Relaxed structures: Ga3AlAs4

In Ga3AlAs4, one Ga atom in 12 (site 2 of 2) was replaced by Si or Ge. All runs used one cell of 32 atoms, in which the atoms and the lattice relaxed.

Ga3AlAs4 (Pmm2), relaxed in LDA (CP2K):
{"group": "Pmm2", "cell": {"a": 3.978, "b": 7.954, "c": 5.623}, "sites": [["Al", "1d", 0.5, 0.5, 0.4991], ["As", "1a", 0, 0, 0.2507], ["As", "1b", 0, 0.5, 0.2502], ["As", "2h", 0.5, 0.2502, 0.7497], ["Ga", "1c", 0.5, 0, 0.5007], ["Ga", "2g", 0, 0.2495, 0]]}

Si substituting for Ga (site 2 of 2) in Ga3AlAs4 (Pmm2), 1 in 12, relaxed in r2SCAN (VASP):
{"group": "Fmm2", "cell": {"a": 16.048, "b": 16.05, "c": 11.36}, "sites": [["Al", "8b", 0.25, 0.25, 0.3746], ["Al", "8d", 0.2494, 0, 0.8725], ["As", "8c", 0, 0.1222, 0.7526], ["As", "8c", 0, 0.1259, 0.2509], ["As", "8d", 0.1221, 0, 0.9972], ["As", "8d", 0.1262, 0, 0.499], ["As", "16e", 0.1252, 0.2492, 0.5006], ["As", "16e", 0.2492, 0.125, 0.2496], ["Ga", "4a", 0, 0, 0.3753], ["Ga", "8c", 0, 0.2495, 0.8776], ["Ga", "16e", 0.1235, 0.1261, 0.1248], ["Ga", "16e", 0.126, 0.1237, 0.6253], ["Si", "4a", 0, 0, 0.8749]]}

Si substituting for Ga (site 2 of 2) in Ga3AlAs4 (Pmm2), 1 in 12, relaxed in PBEsol (GPAW):
{"group": "Fmm2", "cell": {"a": 16.095, "b": 16.096, "c": 11.391}, "sites": [["Al", "8b", 0.25, 0.25, 0.3746], ["Al", "8d", 0.2492, 0, 0.8725], ["As", "8c", 0, 0.1219, 0.7528], ["As", "8c", 0, 0.126, 0.2509], ["As", "8d", 0.122, 0, 0.9968], ["As", "8d", 0.1265, 0, 0.4988], ["As", "16e", 0.1254, 0.2491, 0.5006], ["As", "16e", 0.249, 0.125, 0.2498], ["Ga", "4a", 0, 0, 0.3752], ["Ga", "8c", 0, 0.2494, 0.8777], ["Ga", "16e", 0.1236, 0.126, 0.1245], ["Ga", "16e", 0.126, 0.1236, 0.6255], ["Si", "4a", 0, 0, 0.8748]]}

Si substituting for Ga (site 2 of 2) in Ga3AlAs4 (Pmm2), 1 in 12, relaxed in LDA (CP2K):
{"group": "Fmm2", "cell": {"a": 15.911, "b": 15.913, "c": 11.27}, "sites": [["Al", "8b", 0.25, 0.25, 0.3746], ["Al", "8d", 0.2494, 0, 0.8724], ["As", "8c", 0, 0.1225, 0.7524], ["As", "8c", 0, 0.1259, 0.2511], ["As", "8d", 0.1224, 0, 0.9975], ["As", "8d", 0.1262, 0, 0.4989], ["As", "16e", 0.1252, 0.2491, 0.5006], ["As", "16e", 0.2491, 0.125, 0.2496], ["Ga", "4a", 0, 0, 0.3752], ["Ga", "8c", 0, 0.2495, 0.8776], ["Ga", "16e", 0.1235, 0.1261, 0.1247], ["Ga", "16e", 0.1258, 0.1236, 0.6254], ["Si", "4a", 0, 0, 0.8749]]}

Ge substituting for Ga (site 2 of 2) in Ga3AlAs4 (Pmm2), 1 in 12, relaxed in r2SCAN (VASP):
{"group": "Fmm2", "cell": {"a": 16.093, "b": 16.107, "c": 11.38}, "sites": [["Al", "8b", 0.25, 0.25, 0.1245], ["Al", "8d", 0.2493, 0, 0.1239], ["As", "8c", 0, 0.1247, 0.0004], ["As", "8c", 0, 0.1276, 0.4975], ["As", "8d", 0.1251, 0, 0.2497], ["As", "8d", 0.128, 0, 0.7529], ["As", "16e", 0.1254, 0.2498, 0.7494], ["As", "16e", 0.2498, 0.1252, 0.5006], ["Ga", "4a", 0, 0, 0.1254], ["Ga", "8c", 0, 0.2491, 0.126], ["Ga", "16e", 0.1248, 0.1259, 0.8759], ["Ga", "16e", 0.1257, 0.1251, 0.3739], ["Ge", "4a", 0, 0, 0.6254]]}

Ge substituting for Ga (site 2 of 2) in Ga3AlAs4 (Pmm2), 1 in 12, relaxed in LDA (CP2K):
{"group": "Fmm2", "cell": {"a": 15.957, "b": 15.971, "c": 11.282}, "sites": [["Al", "8b", 0.25, 0.25, 0.1245], ["Al", "8d", 0.2495, 0, 0.1234], ["As", "8c", 0, 0.1249, 0.0006], ["As", "8c", 0, 0.127, 0.4982], ["As", "8d", 0.1253, 0, 0.2495], ["As", "8d", 0.1273, 0, 0.7521], ["As", "16e", 0.1254, 0.2499, 0.2497], ["As", "16e", 0.2499, 0.1252, 0.0003], ["Ga", "4a", 0, 0, 0.1254], ["Ga", "8c", 0, 0.2493, 0.1264], ["Ga", "16e", 0.1244, 0.126, 0.8756], ["Ga", "16e", 0.1257, 0.1247, 0.3743], ["Ge", "4a", 0, 0, 0.6253]]}
